Relaxed structures: Hf3ZrS5Se3

Biaxial strain was applied to Hf3ZrS5Se3 in the (100) plane. Positive strain is tensile. Indices refer to the conventional cell of the ordered crystal (Cm). The atoms and the rest of the lattice relaxed, so that the only stress is the imposed one.

Hf3ZrS5Se3 (Cm), -1% biaxial strain in the (100) plane, relaxed in r2SCAN+D3(BJ):
{"group": "Cm", "cell": {"a": 25.012, "b": 3.647, "c": 6.312, "beta": 104.29}, "sites": [["Hf", "2a", 0.0008, 0, 0.0046], ["Hf", "2a", 0.0011, 0.5, 0.505], ["Hf", "2a", 0.2484, 0, 0.2474], ["S", "2a", 0.0594, 0.5, 0.2291], ["S", "2a", 0.1879, 0, 0.5152], ["S", "2a", 0.1893, 0.5, 0.0232], ["S", "2a", 0.3075, 0.5, 0.4674], ["S", "2a", 0.4423, 0, 0.7797], ["Se", "2a", 0.0674, 0, 0.7362], ["Se", "2a", 0.3146, 0, 0.9765], ["Se", "2a", 0.4345, 0.5, 0.2745], ["Zr", "2a", 0.2467, 0.5, 0.7412]]}

Hf3ZrS5Se3 (Cm), -1% biaxial strain in the (100) plane, relaxed in PBE+D3(BJ):
{"group": "Cm", "cell": {"a": 24.521, "b": 3.619, "c": 6.26, "beta": 104.47}, "sites": [["Hf", "2a", 0.2516, 0.5, 0.7522], ["Hf", "2a", 0.499, 0, 0.4952], ["Hf", "2a", 0.4993, 0.5, 0.9956], ["S", "2a", 0.06, 0.5, 0.2226], ["S", "2a", 0.1903, 0, 0.5299], ["S", "2a", 0.3128, 0, 0.9789], ["S", "2a", 0.3141, 0.5, 0.4865], ["S", "2a", 0.4384, 0, 0.769], ["Se", "2a", 0.0681, 0, 0.7281], ["Se", "2a", 0.183, 0.5, 0.0218], ["Se", "2a", 0.4301, 0.5, 0.2614], ["Zr", "2a", 0.2534, 0, 0.2588]]}

Hf3ZrS5Se3 (Cm), -0.5% biaxial strain in the (100) plane, relaxed in r2SCAN+D3(BJ):
{"group": "Cm", "cell": {"a": 24.972, "b": 3.666, "c": 6.344, "beta": 104.39}, "sites": [["Hf", "2a", 0.2516, 0.5, 0.7526], ["Hf", "2a", 0.499, 0, 0.495], ["Hf", "2a", 0.4992, 0.5, 0.9953], ["S", "2a", 0.0575, 0.5, 0.22], ["S", "2a", 0.1927, 0, 0.5329], ["S", "2a", 0.3105, 0, 0.9766], ["S", "2a", 0.3118, 0.5, 0.4846], ["S", "2a", 0.4408, 0, 0.771], ["Se", "2a", 0.0653, 0, 0.7253], ["Se", "2a", 0.1856, 0.5, 0.0237], ["Se", "2a", 0.4327, 0.5, 0.264], ["Zr", "2a", 0.2533, 0, 0.2589]]}

Hf3ZrS5Se3 (Cm), -0.5% biaxial strain in the (100) plane, relaxed in PBE+D3(BJ):
{"group": "Cm", "cell": {"a": 24.488, "b": 3.638, "c": 6.292, "beta": 104.57}, "sites": [["Hf", "2a", 0.0007, 0, 0.0044], ["Hf", "2a", 0.001, 0.5, 0.5048], ["Hf", "2a", 0.2484, 0, 0.2478], ["S", "2a", 0.0613, 0.5, 0.2308], ["S", "2a", 0.1861, 0, 0.5137], ["S", "2a", 0.1875, 0.5, 0.0213], ["S", "2a", 0.3095, 0.5, 0.47], ["S", "2a", 0.4402, 0, 0.7776], ["Se", "2a", 0.0697, 0, 0.7384], ["Se", "2a", 0.3168, 0, 0.9781], ["Se", "2a", 0.4321, 0.5, 0.272], ["Zr", "2a", 0.2466, 0.5, 0.7411]]}

Hf3ZrS5Se3 (Cm), +0.5% biaxial strain in the (100) plane, relaxed in r2SCAN+D3(BJ):
{"group": "Cm", "cell": {"a": 24.889, "b": 3.703, "c": 6.408, "beta": 104.6}, "sites": [["Hf", "2a", 0.2517, 0.5, 0.7524], ["Hf", "2a", 0.499, 0, 0.4951], ["Hf", "2a", 0.4992, 0.5, 0.9954], ["S", "2a", 0.057, 0.5, 0.2198], ["S", "2a", 0.1931, 0, 0.5332], ["S", "2a", 0.31, 0, 0.9762], ["S", "2a", 0.3114, 0.5, 0.4841], ["S", "2a", 0.4413, 0, 0.7714], ["Se", "2a", 0.065, 0, 0.725], ["Se", "2a", 0.186, 0.5, 0.0239], ["Se", "2a", 0.4331, 0.5, 0.2644], ["Zr", "2a", 0.2533, 0, 0.259]]}

Hf3ZrS5Se3 (Cm), +0.5% biaxial strain in the (100) plane, relaxed in PBE+D3(BJ):
{"group": "Cm", "cell": {"a": 24.418, "b": 3.674, "c": 6.355, "beta": 104.78}, "sites": [["Hf", "2a", 0.0008, 0, 0.0043], ["Hf", "2a", 0.001, 0.5, 0.5048], ["Hf", "2a", 0.2484, 0, 0.248], ["S", "2a", 0.0609, 0.5, 0.2305], ["S", "2a", 0.1866, 0, 0.5142], ["S", "2a", 0.188, 0.5, 0.0217], ["S", "2a", 0.309, 0.5, 0.4696], ["S", "2a", 0.4407, 0, 0.778], ["Se", "2a", 0.0693, 0, 0.738], ["Se", "2a", 0.3163, 0, 0.9777], ["Se", "2a", 0.4325, 0.5, 0.2723], ["Zr", "2a", 0.2466, 0.5, 0.7409]]}

Hf3ZrS5Se3 (Cm), +1% biaxial strain in the (100) plane, relaxed in r2SCAN+D3(BJ):
{"group": "Cm", "cell": {"a": 24.845, "b": 3.721, "c": 6.439, "beta": 104.7}, "sites": [["Hf", "2a", 0.0008, 0, 0.0046], ["Hf", "2a", 0.001, 0.5, 0.5049], ["Hf", "2a", 0.2483, 0, 0.2476], ["S", "2a", 0.0585, 0.5, 0.2284], ["S", "2a", 0.1888, 0, 0.5161], ["S", "2a", 0.1902, 0.5, 0.024], ["S", "2a", 0.3066, 0.5, 0.4666], ["S", "2a", 0.4432, 0, 0.7804], ["Se", "2a", 0.0667, 0, 0.7354], ["Se", "2a", 0.3138, 0, 0.976], ["Se", "2a", 0.4352, 0.5, 0.2751], ["Zr", "2a", 0.2467, 0.5, 0.7409]]}

Hf3ZrS5Se3 (Cm), +1% biaxial strain in the (100) plane, relaxed in PBE+D3(BJ):
{"group": "Cm", "cell": {"a": 24.381, "b": 3.692, "c": 6.386, "beta": 104.88}, "sites": [["Hf", "2a", 0.2516, 0.5, 0.752], ["Hf", "2a", 0.499, 0, 0.4952], ["Hf", "2a", 0.4992, 0.5, 0.9957], ["S", "2a", 0.0591, 0.5, 0.2218], ["S", "2a", 0.1912, 0, 0.5306], ["S", "2a", 0.3117, 0, 0.9781], ["S", "2a", 0.3132, 0.5, 0.4856], ["S", "2a", 0.4394, 0, 0.7697], ["Se", "2a", 0.0673, 0, 0.7275], ["Se", "2a", 0.1839, 0.5, 0.0224], ["Se", "2a", 0.4309, 0.5, 0.2622], ["Zr", "2a", 0.2535, 0, 0.2591]]}

Hf3ZrS5Se3 (Cm), +1% biaxial strain in the (100) plane, relaxed in r2SCAN+D3(BJ)-ATM:
{"group": "Cm", "cell": {"a": 25.005, "b": 3.726, "c": 6.448, "beta": 104.61}, "sites": [["Hf", "2a", 0.2517, 0.5, 0.7525], ["Hf", "2a", 0.499, 0, 0.4951], ["Hf", "2a", 0.4992, 0.5, 0.9954], ["S", "2a", 0.0563, 0.5, 0.219], ["S", "2a", 0.1938, 0, 0.5341], ["S", "2a", 0.3094, 0, 0.9758], ["S", "2a", 0.3107, 0.5, 0.4833], ["S", "2a", 0.442, 0, 0.772], ["Se", "2a", 0.0644, 0, 0.7243], ["Se", "2a", 0.1866, 0.5, 0.0244], ["Se", "2a", 0.4337, 0.5, 0.2652], ["Zr", "2a", 0.2532, 0, 0.2591]]}

Hf3ZrS5Se3 (Cm), +1% biaxial strain in the (100) plane, other dimensions held, relaxed in r2SCAN+D3(BJ):
{"group": "Cm", "cell": {"a": 24.95, "b": 3.721, "c": 6.439, "beta": 104.63}, "sites": [["Hf", "2a", 0.0008, 0, 0.0047], ["Hf", "2a", 0.001, 0.5, 0.505], ["Hf", "2a", 0.2483, 0, 0.2476], ["S", "2a", 0.0582, 0.5, 0.2282], ["S", "2a", 0.1891, 0, 0.5164], ["S", "2a", 0.1904, 0.5, 0.0241], ["S", "2a", 0.3064, 0.5, 0.4662], ["S", "2a", 0.4435, 0, 0.7807], ["Se", "2a", 0.0665, 0, 0.7351], ["Se", "2a", 0.3136, 0, 0.9758], ["Se", "2a", 0.4354, 0.5, 0.2754], ["Zr", "2a", 0.2467, 0.5, 0.7409]]}

Hf3ZrS5Se3 (Cm), +1% biaxial strain in the (100) plane, other dimensions held, relaxed in PBE+D3(BJ):
{"group": "Cm", "cell": {"a": 24.482, "b": 3.692, "c": 6.386, "beta": 104.82}, "sites": [["Hf", "2a", 0.2516, 0.5, 0.7521], ["Hf", "2a", 0.499, 0, 0.4952], ["Hf", "2a", 0.4992, 0.5, 0.9956], ["S", "2a", 0.0588, 0.5, 0.2216], ["S", "2a", 0.1915, 0, 0.531], ["S", "2a", 0.3115, 0, 0.978], ["S", "2a", 0.3129, 0.5, 0.4853], ["S", "2a", 0.4396, 0, 0.7699], ["Se", "2a", 0.0671, 0, 0.7273], ["Se", "2a", 0.1841, 0.5, 0.0225], ["Se", "2a", 0.4311, 0.5, 0.2625], ["Zr", "2a", 0.2534, 0, 0.2591]]}
